Relaxed structures: NOCl

Hydrostatic pressure was applied to NOCl. The atoms and the lattice relaxed at each pressure.

NOCl (P21/c), relaxed in rVV10 (our DFT code):
{"group": "P2_1/c", "cell": {"a": 6.188, "b": 5.952, "c": 8.186, "beta": 130.15}, "sites": [["Cl", "4e", 0.2098, 0.1896, 0.9431], ["N", "4e", 0.2741, 0.7153, 0.4472], ["O", "4e", 0.2814, 0.6979, 0.072]]}

NOCl (P21/c), at 2 GPa, relaxed in rVV10 (our DFT code):
{"group": "P2_1/c", "cell": {"a": 5.994, "b": 5.519, "c": 7.645, "beta": 126.98}, "sites": [["Cl", "4e", 0.1883, 0.1631, 0.9063], ["N", "4e", 0.3007, 0.7476, 0.9794], ["O", "4e", 0.3066, 0.6822, 0.1212]]}

NOCl (P21/c), at 4 GPa, relaxed in rVV10 (our DFT code):
{"group": "P2_1/c", "cell": {"a": 5.787, "b": 5.417, "c": 7.422, "beta": 126.13}, "sites": [["Cl", "4e", 0.1745, 0.1473, 0.9062], ["N", "4e", 0.3161, 0.7333, 0.9809], ["O", "4e", 0.3229, 0.6582, 0.1252]]}

NOCl (P21/c), at 4 GPa, relaxed in r2SCAN+D3(BJ) (our DFT code):
{"group": "P2_1/c", "cell": {"a": 5.825, "b": 5.324, "c": 7.432, "beta": 125.8}, "sites": [["Cl", "4e", 0.1799, 0.146, 0.9037], ["N", "4e", 0.3124, 0.7349, 0.9819], ["O", "4e", 0.3196, 0.6671, 0.126]]}

NOCl (P21/c), at 6 GPa, relaxed in rVV10 (our DFT code):
{"group": "P2_1/c", "cell": {"a": 5.673, "b": 5.31, "c": 7.294, "beta": 125.7}, "sites": [["Cl", "4e", 0.1679, 0.142, 0.9034], ["N", "4e", 0.3248, 0.7267, 0.9847], ["O", "4e", 0.332, 0.6497, 0.1316]]}

NOCl (P21/c), at 6 GPa, relaxed in vdW-DF3-opt1 (Quantum ESPRESSO):
{"group": "P2_1/c", "cell": {"a": 5.595, "b": 5.173, "c": 7.268, "beta": 125.78}, "sites": [["Cl", "4e", 0.1633, 0.1359, 0.8965], ["N", "4e", 0.3307, 0.7247, 0.9892], ["O", "4e", 0.339, 0.6521, 0.1386]]}

NOCl (P21/c), at 6 GPa, relaxed in LDA (VASP):
{"group": "P2_1/c", "cell": {"a": 5.49, "b": 5.003, "c": 7.212, "beta": 126.07}, "sites": [["Cl", "4e", 0.1574, 0.1288, 0.8902], ["N", "4e", 0.337, 0.7247, 0.9937], ["O", "4e", 0.3478, 0.6535, 0.1481]]}

NOCl (P21/c), at 6 GPa, relaxed in r2SCAN+D3(BJ) (our DFT code):
{"group": "P2_1/c", "cell": {"a": 5.715, "b": 5.203, "c": 7.315, "beta": 125.49}, "sites": [["Cl", "4e", 0.1735, 0.1418, 0.9002], ["N", "4e", 0.3208, 0.7284, 0.9869], ["O", "4e", 0.329, 0.6612, 0.1343]]}

NOCl (P21/c), at 6 GPa, relaxed in HSE06+D3(BJ) (VASP) (doubtful: it relaxed to a cell whose proportions differ from the given one's by over 8%):
{"group": "P2_1/c", "cell": {"a": 5.868, "b": 5.0, "c": 7.462, "beta": 125.32}, "sites": [["Cl", "4e", 0.176, 0.1354, 0.9009], ["N", "4e", 0.3158, 0.7389, 0.9929], ["O", "4e", 0.3301, 0.6774, 0.1439]]}
